Relaxed structures: ZrS2

Biaxial strain was applied to a sheet of ZrS2 in its plane. Positive strain is tensile. Only the atoms relaxed in the strained cells.

A sheet of ZrS2, -1.5% biaxial strain in its plane, relaxed in r2SCAN (VASP):
3
Lattice="3.6356 0 0 -1.8178 3.1485 0 0 0 15.9186" pbc="T T F"
S 1.818 1.05 6.498
Zr 0 0 7.959
S 0 2.099 9.421

A sheet of ZrS2, -1.5% biaxial strain in its plane, relaxed in PBEsol (VASP):
3
Lattice="3.5786 0 0 -1.7893 3.0991 0 0 0 15.9186" pbc="T T F"
S 1.789 1.033 6.484
Zr 0 0 7.959
S 0 2.066 9.434

A sheet of ZrS2, -1.5% biaxial strain in its plane, relaxed in LDA (GPAW):
3
Lattice="3.5442 0 0 -1.7721 3.0694 0 0 0 15.9186" pbc="T T F"
S 1.772 1.023 6.493
Zr 0 0 7.959
S 0 2.046 9.425

A sheet of ZrS2, -0.75% biaxial strain in its plane, relaxed in r2SCAN (VASP):
3
Lattice="3.6633 0 0 -1.8316 3.1725 0 0 0 15.9186" pbc="T T F"
S 1.832 1.057 6.51
Zr 0 0 7.959
S 0 2.115 9.408

A sheet of ZrS2, -0.75% biaxial strain in its plane, relaxed in PBEsol (VASP):
3
Lattice="3.6058 0 0 -1.8029 3.1227 0 0 0 15.9186" pbc="T T F"
S 1.803 1.041 6.497
Zr 0 0 7.959
S 0 2.082 9.422

A sheet of ZrS2, -0.75% biaxial strain in its plane, relaxed in LDA (GPAW):
3
Lattice="3.5712 0 0 -1.7856 3.0928 0 0 0 15.9186" pbc="T T F"
S 1.786 1.031 6.506
Zr 0 0 7.959
S 0 2.062 9.412

A sheet of ZrS2, +0.75% biaxial strain in its plane, relaxed in r2SCAN (VASP):
3
Lattice="3.7186 0 0 -1.8593 3.2204 0 0 0 15.9186" pbc="T T F"
S 1.859 1.073 6.536
Zr 0 0 7.959
S 0 2.147 9.383

A sheet of ZrS2, +0.75% biaxial strain in its plane, relaxed in PBEsol (VASP):
3
Lattice="3.6603 0 0 -1.8302 3.1699 0 0 0 15.9186" pbc="T T F"
S 1.83 1.057 6.523
Zr 0 0 7.959
S 0 2.113 9.396

A sheet of ZrS2, +0.75% biaxial strain in its plane, relaxed in LDA (GPAW):
3
Lattice="3.6252 0 0 -1.8126 3.1395 0 0 0 15.9186" pbc="T T F"
S 1.813 1.047 6.532
Zr 0 0 7.959
S 0 2.093 9.386

A sheet of ZrS2, +1.5% biaxial strain in its plane, relaxed in r2SCAN (VASP):
3
Lattice="3.7463 0 0 -1.8732 3.2444 0 0 0 15.9186" pbc="T T F"
S 1.873 1.081 6.549
Zr 0 0 7.959
S 0 2.163 9.37

A sheet of ZrS2, +1.5% biaxial strain in its plane, relaxed in PBEsol (VASP):
3
Lattice="3.6876 0 0 -1.8438 3.1935 0 0 0 15.9186" pbc="T T F"
S 1.844 1.065 6.536
Zr 0 0 7.959
S 0 2.129 9.383

A sheet of ZrS2, +1.5% biaxial strain in its plane, relaxed in LDA (GPAW):
3
Lattice="3.6522 0 0 -1.8261 3.1629 0 0 0 15.9186" pbc="T T F"
S 1.826 1.054 6.545
Zr 0 0 7.959
S 0 2.109 9.373
